Relaxed structures: BaSrZrTiO6

The Sr and Ba atoms of BaSrZrTiO6 were arranged in different patterns on the sites that they share. All patterns used one cell of 20 atoms with 4 of these sites, and the atoms and the lattice relaxed.

BaSrZrTiO6 (P42/mmc), relaxed in PBEsol:
{"group": "P4_2/mmc", "cell": {"a": 5.715, "c": 8.075}, "sites": [["Ba", "2f", 0.5, 0.5, 0.25], ["O", "4i", 0, 0.5, 0.2573], ["O", "8q", 0.2396, 0.2541, 0.5], ["Sr", "2e", 0, 0, 0.25], ["Ti", "2d", 0, 0.5, 0.5], ["Zr", "2c", 0, 0.5, 0]]}

BaSrZrTiO6 (P4/nmm), relaxed in PBEsol:
{"group": "P4/nmm", "origin": 2, "cell": {"a": 5.713, "c": 8.077}, "sites": [["Ba", "2b", 0.25, 0.75, 0.5], ["O", "2c", 0.25, 0.25, 0.5078], ["O", "2c", 0.25, 0.25, 0.9932], ["O", "8j", 0.0073, 0.0073, 0.7569], ["Sr", "2a", 0.25, 0.75, 0], ["Ti", "2c", 0.25, 0.25, 0.7548], ["Zr", "2c", 0.25, 0.25, 0.2475]]}
